Relaxed structures: In2Ga4P3As3

In In2Ga4P3As3, one In atom in 4 (next to 2 As and 2 P) was replaced by Mg, Cd or Sn. All runs used one cell of 24 atoms, in which the atoms and the lattice relaxed.

Mg substituting for In (next to 2 As and 2 P) in In2Ga4P3As3 (P1), 1 in 4, relaxed in r2SCAN:
24
Lattice="0.0024 3.923 6.6729 -0.004 3.9231 -6.6729 -10.5556 1.9637 -0.0051" pbc="T T T"
As -5.839 5.987 -4.265
P -2.243 3.921 -4.209
In -4.6 3.919 -3.292
In -8.216 5.885 -3.338
Ga -1.274 5.91 -3.324
P -1.222 1.952 -0.891
P -1.226 5.896 -0.892
As -8.181 1.967 -0.75
P -4.613 3.924 -0.74
As -8.185 5.885 -0.742
P -4.606 7.846 -0.7
Ga -9.519 3.923 -0.064
Ga -9.518 7.852 -0.077
Ga -5.768 1.947 0.001
Ga -2.303 3.923 0.015
Ga -5.769 5.901 0.004
Ga -2.332 7.847 0.044
As -9.607 3.913 2.379
P -2.249 3.925 2.415
As -5.852 5.781 2.411
As -9.601 7.861 2.369
In -8.237 5.89 3.325
Ga -1.263 5.86 3.348
Mg -4.466 3.927 3.495

Mg substituting for In (next to 2 As and 2 P) in In2Ga4P3As3 (P1), 1 in 4, relaxed in PBEsol:
24
Lattice="0.0006 3.9047 6.6563 -0.0025 3.9049 -6.6564 -10.5282 1.9549 -0.0025" pbc="T T T"
As -5.818 5.986 -4.252
P -2.243 3.902 -4.193
In -4.604 3.9 -3.298
In -8.188 5.857 -3.326
Ga -1.278 5.883 -3.31
P -1.222 1.939 -0.891
P -1.226 5.872 -0.891
P -4.597 3.906 -0.751
As -8.155 1.96 -0.748
As -8.159 5.857 -0.737
P -4.589 7.809 -0.676
Ga -9.499 3.904 -0.065
Ga -9.497 7.817 -0.082
Ga -5.751 1.945 -0.001
Ga -2.298 3.905 0.004
Ga -5.753 5.866 0.004
Ga -2.322 7.81 0.056
As -9.592 3.889 2.375
P -2.238 3.908 2.396
As -5.84 5.73 2.408
As -9.581 7.828 2.361
Ga -1.264 5.832 3.345
In -8.221 5.861 3.316
Mg -4.427 3.913 3.516

Cd substituting for In (next to 2 As and 2 P) in In2Ga4P3As3 (P1), 1 in 4, relaxed in r2SCAN:
24
Lattice="0.001 3.9325 6.6784 -0.0024 3.9325 -6.6783 -10.5656 1.9682 -0.0027" pbc="T T T"
As -5.861 5.959 -4.273
P -2.238 3.931 -4.213
In -4.586 3.93 -3.279
In -8.239 5.897 -3.339
Ga -1.264 5.92 -3.327
P -1.223 1.956 -0.893
P -1.226 5.91 -0.894
As -8.192 1.97 -0.753
P -4.616 3.934 -0.727
As -8.196 5.9 -0.743
P -4.609 7.865 -0.681
Ga -9.525 3.931 -0.065
Ga -9.526 7.871 -0.073
Ga -5.779 1.954 -0.005
Ga -2.301 3.933 0.013
Ga -5.78 5.913 -0.001
Ga -2.329 7.865 0.042
As -9.611 3.921 2.379
P -2.223 3.933 2.414
As -5.874 5.839 2.408
As -9.613 7.879 2.372
In -8.262 5.904 3.328
Ga -1.261 5.878 3.352
Cd -4.472 3.937 3.504

Cd substituting for In (next to 2 As and 2 P) in In2Ga4P3As3 (P1), 1 in 4, relaxed in PBEsol:
24
Lattice="0.0003 3.9156 6.6546 -0.0019 3.9156 -6.6545 -10.5321 1.9601 -0.0018" pbc="T T T"
As -5.835 5.953 -4.255
P -2.235 3.914 -4.195
In -4.579 3.912 -3.274
In -8.209 5.872 -3.327
Ga -1.269 5.894 -3.307
P -1.222 1.947 -0.888
P -1.225 5.886 -0.889
As -8.161 1.963 -0.749
P -4.597 3.917 -0.732
As -8.165 5.875 -0.738
P -4.589 7.832 -0.68
Ga -9.498 3.915 -0.069
Ga -9.498 7.838 -0.079
Ga -5.756 1.949 -0.009
Ga -2.295 3.916 0.012
Ga -5.757 5.885 -0.005
Ga -2.319 7.832 0.048
As -9.589 3.902 2.372
P -2.223 3.917 2.406
As -5.852 5.794 2.403
As -9.588 7.848 2.362
In -8.237 5.879 3.315
Ga -1.264 5.853 3.348
Cd -4.445 3.921 3.502

Sn substituting for In (next to 2 As and 2 P) in In2Ga4P3As3 (P1), 1 in 4, relaxed in r2SCAN:
24
Lattice="-0.0164 4.073 6.6171 0.0163 4.0728 -6.617 -10.4489 2.0365 0.026" pbc="T T T"
P -2.155 4.074 -4.192
As -5.772 6.074 -4.21
In -8.218 6.122 -3.286
Ga -1.233 6.091 -3.271
In -4.462 4.073 -3.214
P -1.233 2.041 -0.856
P -1.23 6.105 -0.852
As -8.134 2.035 -0.672
P -4.57 4.072 -0.68
As -8.135 6.112 -0.689
P -4.586 8.146 -0.695
Ga -5.716 6.094 -0.059
Ga -5.713 2.051 -0.048
Ga -9.403 4.079 -0.045
Ga -2.261 4.071 0.015
Ga -9.398 8.141 -0.029
Ga -2.251 8.148 -0.004
As -9.488 4.089 2.403
As -5.778 6.144 2.399
As -9.467 8.13 2.418
P -2.182 4.071 2.455
Sn -4.547 4.071 3.346
Ga -1.242 6.127 3.341
In -8.206 6.097 3.351

Sn substituting for In (next to 2 As and 2 P) in In2Ga4P3As3 (P1), 1 in 4, relaxed in PBEsol:
24
Lattice="-0.0182 4.0641 6.5887 0.0176 4.0641 -6.5887 -10.414 2.0329 0.0284" pbc="T T T"
P -2.141 4.066 -4.175
As -5.756 6.051 -4.191
In -8.196 6.114 -3.274
In -4.437 4.064 -3.194
Ga -1.237 6.077 -3.249
P -1.235 2.039 -0.848
P -1.231 6.091 -0.842
As -8.106 2.031 -0.66
P -4.549 4.063 -0.671
As -8.107 6.101 -0.683
P -4.568 8.129 -0.695
Ga -5.687 2.046 -0.055
Ga -9.373 4.072 -0.055
Ga -5.692 6.082 -0.069
Ga -2.249 4.062 0.023
Ga -9.37 8.124 -0.031
Ga -2.243 8.131 -0.006
As -9.464 4.086 2.391
As -5.761 6.14 2.387
As -9.439 8.11 2.413
P -2.167 4.062 2.45
Sn -4.534 4.062 3.324
In -8.178 6.082 3.342
Ga -1.246 6.115 3.333
